Relaxed structures: SrSc2O4

In SrSc2O4, every Sc atom was replaced by Y, La or Lu. Each began in the structure of SrSc2O4, and the atoms and the lattice relaxed within its symmetry.

SrSc2O4 (Cmcm), relaxed in r2SCAN:
{"group": "Cmcm", "cell": {"a": 3.179, "b": 10.447, "c": 10.6}, "sites": [["O", "4a", 0, 0, 0], ["O", "4c", 0, 0.4355, 0.75], ["O", "8f", 0, 0.2629, 0.1045], ["Sc", "8f", 0, 0.3649, 0.5706], ["Sr", "4c", 0, 0.1115, 0.75]]}

SrLa2O4 (Cmcm), relaxed in r2SCAN:
{"group": "Cmcm", "cell": {"a": 3.558, "b": 11.896, "c": 11.509}, "sites": [["La", "8f", 0, 0.3682, 0.575], ["O", "4a", 0, 0, 0], ["O", "4c", 0, 0.4704, 0.75], ["O", "8f", 0, 0.2667, 0.1112], ["Sr", "4c", 0, 0.113, 0.75]]}

SrLa2O4 (Cmcm), relaxed in PBEsol:
{"group": "Cmcm", "cell": {"a": 3.533, "b": 11.813, "c": 11.392}, "sites": [["La", "8f", 0, 0.3683, 0.5747], ["O", "4a", 0, 0, 0], ["O", "4c", 0, 0.4714, 0.75], ["O", "8f", 0, 0.2662, 0.1108], ["Sr", "4c", 0, 0.1127, 0.75]]}

SrLu2O4 (Cmcm), relaxed in r2SCAN:
{"group": "Cmcm", "cell": {"a": 3.295, "b": 10.907, "c": 10.968}, "sites": [["Lu", "8f", 0, 0.3667, 0.5721], ["O", "4a", 0, 0, 0], ["O", "4c", 0, 0.4487, 0.75], ["O", "8f", 0, 0.2639, 0.1077], ["Sr", "4c", 0, 0.113, 0.75]]}

SrLu2O4 (Cmcm), relaxed in PBEsol:
{"group": "Cmcm", "cell": {"a": 3.279, "b": 10.855, "c": 10.903}, "sites": [["Lu", "8f", 0, 0.3667, 0.572], ["O", "4a", 0, 0, 0], ["O", "4c", 0, 0.4497, 0.75], ["O", "8f", 0, 0.2638, 0.1083], ["Sr", "4c", 0, 0.1127, 0.75]]}

SrY2O4 (Cmcm), held on the lattice of SrSc2O4, relaxed in r2SCAN:
{"group": "Cmcm", "cell": {"a": 3.179, "b": 10.447, "c": 10.6}, "sites": [["O", "4a", 0, 0, 0], ["O", "4c", 0, 0.4547, 0.75], ["O", "8f", 0, 0.27, 0.1129], ["Sr", "4c", 0, 0.1162, 0.75], ["Y", "8f", 0, 0.3674, 0.5731]]}

SrY2O4 (Cmcm), held on the lattice of SrSc2O4, relaxed in PBEsol:
{"group": "Cmcm", "cell": {"a": 3.162, "b": 10.385, "c": 10.536}, "sites": [["O", "4a", 0, 0, 0], ["O", "4c", 0, 0.4553, 0.75], ["O", "8f", 0, 0.27, 0.1134], ["Sr", "4c", 0, 0.1159, 0.75], ["Y", "8f", 0, 0.3673, 0.573]]}
